Relaxed structures: Ta2WMoN4

In Ta2WMoN4, every N atom was replaced by C or P. Each began in the structure of Ta2WMoN4, and the atoms and the lattice relaxed within its symmetry.

Ta2WMoC4 (P3m1), relaxed in PBEsol:
{"group": "P3m1", "cell": {"a": 2.969, "c": 11.353}, "sites": [["C", "1b", "1/3", "2/3", 0.1312], ["C", "1b", "1/3", "2/3", 0.372], ["C", "1c", "2/3", "1/3", 0.6184], ["C", "1c", "2/3", "1/3", 0.8777], ["Mo", "1a", 0, 0, 0.2511], ["Ta", "1a", 0, 0, 0.0015], ["Ta", "1a", 0, 0, 0.7499], ["W", "1a", 0, 0, 0.4982]]}

Ta2WMoP4 (P3m1), relaxed in r2SCAN:
{"group": "P3m1", "cell": {"a": 3.267, "c": 13.032}, "sites": [["Mo", "1a", 0, 0, 0.254], ["P", "1b", "1/3", "2/3", 0.1325], ["P", "1b", "1/3", "2/3", 0.3742], ["P", "1c", "2/3", "1/3", 0.619], ["P", "1c", "2/3", "1/3", 0.875], ["Ta", "1a", 0, 0, 0.0036], ["Ta", "1a", 0, 0, 0.7459], ["W", "1a", 0, 0, 0.4958]]}

Ta2WMoP4 (P3m1), relaxed in PBEsol:
{"group": "P3m1", "cell": {"a": 3.234, "c": 13.047}, "sites": [["Mo", "1a", 0, 0, 0.2539], ["P", "1b", "1/3", "2/3", 0.1327], ["P", "1b", "1/3", "2/3", 0.3737], ["P", "1c", "2/3", "1/3", 0.6192], ["P", "1c", "2/3", "1/3", 0.8749], ["Ta", "1a", 0, 0, 0.0037], ["Ta", "1a", 0, 0, 0.7461], ["W", "1a", 0, 0, 0.4958]]}

Ta2WMoC4 (P3m1), held on the lattice of Ta2WMoN4, relaxed in r2SCAN:
{"group": "P3m1", "cell": {"a": 2.878, "c": 11.58}, "sites": [["C", "1b", "1/3", "2/3", 0.1316], ["C", "1b", "1/3", "2/3", 0.3723], ["C", "1c", "2/3", "1/3", 0.618], ["C", "1c", "2/3", "1/3", 0.877], ["Mo", "1a", 0, 0, 0.2511], ["Ta", "1a", 0, 0, 0.0014], ["Ta", "1a", 0, 0, 0.7503], ["W", "1a", 0, 0, 0.4982]]}

Ta2WMoC4 (P3m1), held on the lattice of Ta2WMoN4, relaxed in PBEsol:
{"group": "P3m1", "cell": {"a": 2.868, "c": 11.502}, "sites": [["C", "1b", "1/3", "2/3", 0.1322], ["C", "1b", "1/3", "2/3", 0.372], ["C", "1c", "2/3", "1/3", 0.6186], ["C", "1c", "2/3", "1/3", 0.8762], ["Mo", "1a", 0, 0, 0.2512], ["Ta", "1a", 0, 0, 0.0015], ["Ta", "1a", 0, 0, 0.75], ["W", "1a", 0, 0, 0.4982]]}
